Monoclinic Sn2PbSi from first principles

Sn2PbSi was built from Sn2GeSi (C2/m; itself made from Sn by substitution) by replacing Ge by Pb.

Method
The geometry is from r2SCAN (our DFT code, 500 eV cutoff) under symmetry constraints. Values from the hybrid HSE06 (our DFT code), PBEsol (our DFT code) and the machine-learned potential MACE-MPA-0 follow a separate relaxation.

Computing times, on virtual CPUs of a shared AMD EPYC server
Method | k-points | One run
r2SCAN (our DFT code) | 9×9×5 | 2.5 min on 1 CPU
PBEsol (our DFT code) | 9×9×5 | 1.7 min on 1 CPU
MGGAC (VASP) | 9×9×5 | not given
HSE06 (our DFT code) | 9×9×5 | 54 s on 16 CPUs
MACE-MPA-0 | n/a | under 1 s on 1 CPU
One run is the wall time to compute the 8-atom cell from scratch, at fixed geometry with those k-points, plus any analysis of its bands, orbitals and charges, which differs between methods.

HSE06 tends to make a metal's bands too wide and its moments too large, so a GGA is often nearer to measurement. The density of states is a broadened average over interpolated bands, and can be 20% or more from the value at the Fermi level itself.

Structure
The crystal is monoclinic, C2/m (No. 12), with a = 15.119 Å, b = 4.480 Å, c = 7.750 Å, β = 99.8°. Its sites are Si 4i (0.7709, 0, 0.073); Pb 4i (0.0491, 0, 0.853); Sn 4i (0.5300, 0, 0.341), 4i (0.2797, 0, 0.610).

Properties
Formation energy (eV/atom): r2SCAN gives 0.228, HSE06 gives 0.251, PBEsol gives 0.243, MACE-MPA-0 gives 0.206
Volume per atom (Å³): r2SCAN gives 32.33, HSE06 gives 32.14, PBEsol gives 31.85, MACE-MPA-0 gives 32.51
Bulk modulus (GPa): MACE-MPA-0 gives 37
Density of states within 0.4 eV of E_F (states/eV per atom): r2SCAN gives 0.18, HSE06 gives 0.13, PBEsol gives 0.23

It has no band gap in r2SCAN. It has none in HSE06 either.

Stability
At 0 K, r2SCAN finds no imaginary vibration at the zone centre, though MACE-MPA-0 finds a vibration that is very soft or unstable. In r2SCAN it is unstable against its elements.